Relaxed structures: In2AlSbAs2

Biaxial strain was applied to In2AlSbAs2 in the (001) plane. Positive strain is tensile. Indices refer to the conventional cell of the ordered crystal (I-4m2). The atoms and the rest of the lattice relaxed, so that the only stress is the imposed one.

In2AlSbAs2 (I-4m2), -1% biaxial strain in the (001) plane, relaxed in PBE (VASP):
{"group": "I-4m2", "cell": {"a": 4.328, "c": 18.703}, "sites": [["Al", "2c", 0, 0.5, 0.25], ["As", "4e", 0, 0, 0.1797], ["In", "4f", 0, 0.5, 0.5952], ["Sb", "2b", 0, 0, 0.5]]}

In2AlSbAs2 (I-4m2), -2% biaxial strain in the (001) plane, relaxed in PBE (VASP):
{"group": "I-4m2", "cell": {"a": 4.284, "c": 18.894}, "sites": [["Al", "2c", 0, 0.5, 0.25], ["As", "4e", 0, 0, 0.1795], ["In", "4f", 0, 0.5, 0.595], ["Sb", "2b", 0, 0, 0.5]]}

In2AlSbAs2 (I-4m2), -3% biaxial strain in the (001) plane, relaxed in PBE (VASP):
{"group": "I-4m2", "cell": {"a": 4.241, "c": 19.083}, "sites": [["Al", "2c", 0, 0.5, 0.25], ["As", "4e", 0, 0, 0.1793], ["In", "4f", 0, 0.5, 0.5949], ["Sb", "2b", 0, 0, 0.5]]}

In2AlSbAs2 (I-4m2), -3% biaxial strain in the (001) plane, other dimensions held, relaxed in PBE (VASP):
{"group": "I-4m2", "cell": {"a": 4.241, "c": 18.508}, "sites": [["Al", "2c", 0, 0.5, 0.25], ["As", "4e", 0, 0, 0.1798], ["In", "4f", 0, 0.5, 0.5953], ["Sb", "2b", 0, 0, 0.5]]}
